Relaxed structures: Pt4GeSi3

A uniaxial stress strained Pt4GeSi3 along [010]. Positive strain is tensile. Indices refer to the conventional cell of the ordered crystal (Pmc21). The atoms and the rest of the lattice relaxed, so that the only stress is the imposed one.

Pt4GeSi3 (Pmc21), relaxed in r2SCAN (VASP):
{"group": "Pmc2_1", "cell": {"a": 3.623, "b": 12.036, "c": 5.668}, "sites": [["Ge", "2a", 0, 0.17, 0.8188], ["Pt", "2a", 0, 0.0266, 0.5024], ["Pt", "2a", 0, 0.4765, 0.0123], ["Pt", "2b", 0.5, 0.224, 0.4862], ["Pt", "2b", 0.5, 0.2862, 0.0007], ["Si", "2a", 0, 0.335, 0.3187], ["Si", "2b", 0.5, 0.0828, 0.1826], ["Si", "2b", 0.5, 0.4147, 0.6784]]}

Pt4GeSi3 (Pmc21), -2% uniaxial strain along [010], relaxed in r2SCAN (VASP):
{"group": "Pmc2_1", "cell": {"a": 3.661, "b": 11.795, "c": 5.688}, "sites": [["Ge", "2a", 0, 0.1715, 0.8187], ["Pt", "2a", 0, 0.0267, 0.5015], ["Pt", "2a", 0, 0.4761, 0.0132], ["Pt", "2b", 0.5, 0.223, 0.4867], ["Pt", "2b", 0.5, 0.286, 0.0017], ["Si", "2a", 0, 0.3334, 0.3208], ["Si", "2b", 0.5, 0.0818, 0.1794], ["Si", "2b", 0.5, 0.4157, 0.678]]}

Pt4GeSi3 (Pmc21), -2% uniaxial strain along [010], relaxed in PBE (VASP):
{"group": "Pmc2_1", "cell": {"a": 3.684, "b": 11.875, "c": 5.731}, "sites": [["Ge", "2a", 0, 0.1723, 0.8183], ["Pt", "2a", 0, 0.0269, 0.5], ["Pt", "2a", 0, 0.4765, 0.0127], ["Pt", "2b", 0.5, 0.2231, 0.4866], ["Pt", "2b", 0.5, 0.287, 0.0034], ["Si", "2a", 0, 0.3332, 0.3201], ["Si", "2b", 0.5, 0.0811, 0.1801], ["Si", "2b", 0.5, 0.416, 0.6787]]}

Pt4GeSi3 (Pmc21), -1% uniaxial strain along [010], relaxed in r2SCAN (VASP):
{"group": "Pmc2_1", "cell": {"a": 3.64, "b": 11.916, "c": 5.68}, "sites": [["Ge", "2a", 0, 0.1706, 0.8188], ["Pt", "2a", 0, 0.0267, 0.5019], ["Pt", "2a", 0, 0.4763, 0.0127], ["Pt", "2b", 0.5, 0.2235, 0.4864], ["Pt", "2b", 0.5, 0.286, 0.0012], ["Si", "2a", 0, 0.3342, 0.3198], ["Si", "2b", 0.5, 0.0823, 0.1809], ["Si", "2b", 0.5, 0.4151, 0.6782]]}

Pt4GeSi3 (Pmc21), -1% uniaxial strain along [010], relaxed in PBE (VASP):
{"group": "Pmc2_1", "cell": {"a": 3.665, "b": 11.996, "c": 5.719}, "sites": [["Ge", "2a", 0, 0.1714, 0.8186], ["Pt", "2a", 0, 0.0269, 0.5004], ["Pt", "2a", 0, 0.4767, 0.0121], ["Pt", "2b", 0.5, 0.2236, 0.4864], ["Pt", "2b", 0.5, 0.287, 0.0028], ["Si", "2a", 0, 0.334, 0.3192], ["Si", "2b", 0.5, 0.0817, 0.1817], ["Si", "2b", 0.5, 0.4154, 0.6788]]}

Pt4GeSi3 (Pmc21), +1% uniaxial strain along [010], relaxed in r2SCAN (VASP):
{"group": "Pmc2_1", "cell": {"a": 3.608, "b": 12.156, "c": 5.652}, "sites": [["Ge", "2a", 0, 0.1693, 0.819], ["Pt", "2a", 0, 0.0266, 0.5029], ["Pt", "2a", 0, 0.4767, 0.0117], ["Pt", "2b", 0.5, 0.2245, 0.4859], ["Pt", "2b", 0.5, 0.2864, 0], ["Si", "2a", 0, 0.3355, 0.3175], ["Si", "2b", 0.5, 0.0831, 0.1844], ["Si", "2b", 0.5, 0.4143, 0.6785]]}

Pt4GeSi3 (Pmc21), +1% uniaxial strain along [010], relaxed in PBE (VASP):
{"group": "Pmc2_1", "cell": {"a": 3.631, "b": 12.238, "c": 5.694}, "sites": [["Ge", "2a", 0, 0.1699, 0.8192], ["Pt", "2a", 0, 0.027, 0.5017], ["Pt", "2a", 0, 0.477, 0.0111], ["Pt", "2b", 0.5, 0.2245, 0.4857], ["Pt", "2b", 0.5, 0.2874, 0.0012], ["Si", "2a", 0, 0.3354, 0.317], ["Si", "2b", 0.5, 0.0824, 0.1853], ["Si", "2b", 0.5, 0.4146, 0.6788]]}

Pt4GeSi3 (Pmc21), +2% uniaxial strain along [010], relaxed in r2SCAN (VASP):
{"group": "Pmc2_1", "cell": {"a": 3.594, "b": 12.277, "c": 5.638}, "sites": [["Ge", "2a", 0, 0.1687, 0.8193], ["Pt", "2a", 0, 0.0266, 0.5037], ["Pt", "2a", 0, 0.4768, 0.0112], ["Pt", "2b", 0.5, 0.2249, 0.4856], ["Pt", "2b", 0.5, 0.2866, 0.9991], ["Si", "2a", 0, 0.3361, 0.3163], ["Si", "2b", 0.5, 0.0834, 0.1863], ["Si", "2b", 0.5, 0.414, 0.6785]]}

Pt4GeSi3 (Pmc21), +2% uniaxial strain along [010], relaxed in PBE (VASP):
{"group": "Pmc2_1", "cell": {"a": 3.614, "b": 12.359, "c": 5.684}, "sites": [["Ge", "2a", 0, 0.1693, 0.8196], ["Pt", "2a", 0, 0.0269, 0.5026], ["Pt", "2a", 0, 0.4772, 0.0106], ["Pt", "2b", 0.5, 0.2249, 0.4851], ["Pt", "2b", 0.5, 0.2877, 0.0003], ["Si", "2a", 0, 0.336, 0.3158], ["Si", "2b", 0.5, 0.0828, 0.1873], ["Si", "2b", 0.5, 0.4142, 0.6788]]}

Pt4GeSi3 (Pmc21), +2% uniaxial strain along [010], other dimensions held, relaxed in r2SCAN (VASP):
{"group": "Pmc2_1", "cell": {"a": 3.624, "b": 12.277, "c": 5.666}, "sites": [["Ge", "2a", 0, 0.1694, 0.8185], ["Pt", "2a", 0, 0.026, 0.5055], ["Pt", "2a", 0, 0.4773, 0.0134], ["Pt", "2b", 0.5, 0.225, 0.4838], ["Pt", "2b", 0.5, 0.2867, 0.9977], ["Si", "2a", 0, 0.3356, 0.3156], ["Si", "2b", 0.5, 0.0828, 0.1871], ["Si", "2b", 0.5, 0.4142, 0.6784]]}

Pt4GeSi3 (Pmc21), +2% uniaxial strain along [010], other dimensions held, relaxed in PBE (VASP):
{"group": "Pmc2_1", "cell": {"a": 3.648, "b": 12.359, "c": 5.706}, "sites": [["Ge", "2a", 0, 0.1701, 0.8188], ["Pt", "2a", 0, 0.0264, 0.5045], ["Pt", "2a", 0, 0.4777, 0.0128], ["Pt", "2b", 0.5, 0.225, 0.4833], ["Pt", "2b", 0.5, 0.2879, 0.9989], ["Si", "2a", 0, 0.3355, 0.3149], ["Si", "2b", 0.5, 0.082, 0.1883], ["Si", "2b", 0.5, 0.4145, 0.6785]]}
